Relaxed structures: BaAl2ZrO6

In BaAl2ZrO6, every Zr atom was replaced by Ti or Hf. Each began in the structure of BaAl2ZrO6, and the atoms and the lattice relaxed within its symmetry.

BaAl2TiO6 (P4/mmm), unstable to distortion according to a learned potential, relaxed in PBEsol (ABINIT):
{"group": "P4/mmm", "cell": {"a": 3.72, "c": 7.375}, "sites": [["Al", "2g", 0, 0, 0.2407], ["Ba", "1d", 0.5, 0.5, 0.5], ["O", "1a", 0, 0, 0], ["O", "1b", 0, 0, 0.5], ["O", "4i", 0, 0.5, 0.2096], ["Ti", "1c", 0.5, 0.5, 0]]}

BaAl2TiO6 (P4/mmm), held on the lattice of BaAl2ZrO6, relaxed in PBEsol (ABINIT):
{"group": "P4/mmm", "cell": {"a": 3.735, "c": 7.445}, "sites": [["Al", "2g", 0, 0, 0.2397], ["Ba", "1d", 0.5, 0.5, 0.5], ["O", "1a", 0, 0, 0], ["O", "1b", 0, 0, 0.5], ["O", "4i", 0, 0.5, 0.2092], ["Ti", "1c", 0.5, 0.5, 0]]}
